Crystal record: WMoRu2 (Pmm2)

WMoRu2 was derived from WMoIr2 (Pmm2; itself made from MoIr by substitution) by replacing Ir by Ru.

Method
VASP relaxed the cell in PBEsol, with PBE PAW potentials (Mo_sv, Ru_pv, W_sv), a 500 eV cutoff, Gaussian smearing of 0.1 eV. A copy was also relaxed with the machine-learned potential PET-OMat-S.

Computing times, on virtual CPUs of a shared server
Method | k-points | One run
PBEsol (VASP) | 13×8×7 | 1.7 min on 1 CPU
r2SCAN (VASP) | 13×8×7 | 4.7 min on 4 CPUs
PET-OMat-S | n/a | under 1 s on 1 CPU
One run is the wall time to compute the 4-atom cell from scratch, at fixed geometry with those k-points, plus any analysis of its bands, orbitals and charges, which differs between methods.

The density of states is a broadened average over interpolated bands, and can be 20% or more from the value at the Fermi level itself. The Fermi velocity is from interpolated bands, which at times puts it 10 to 20% too low.

Structure
The crystal is orthorhombic (Pmm2). Its primitive cell in extended XYZ format, in Å:
4
Lattice="2.8025 0 0 0 0 -4.379 0 4.7147 0" pbc="T T T"
Mo 0 0.87 -2.19
W 0 3.849 0
Ru 1.401 1.484 0
Ru 1.401 3.226 -2.19

Properties
Property | PBEsol | PET-OMat-S
Formation energy (eV/atom) | 0.065 | 0.060
Volume per atom (Å³) | 14.46 | 14.89
Bulk modulus (GPa) | n/a | 274
Density of states at E_F (states/eV per atom) | 1.12 | n/a
Mean Fermi velocity (10⁵ m/s) | 3.7 | n/a

It has no band gap in PBEsol, and the states at the Fermi level are mainly Ru d and Mo d.

Stability
At 0 K, PET-OMat-S finds it unstable, with imaginary vibration in a supercell of 64 atoms (down to 39i cm⁻¹). In PBEsol it is unstable against its elements.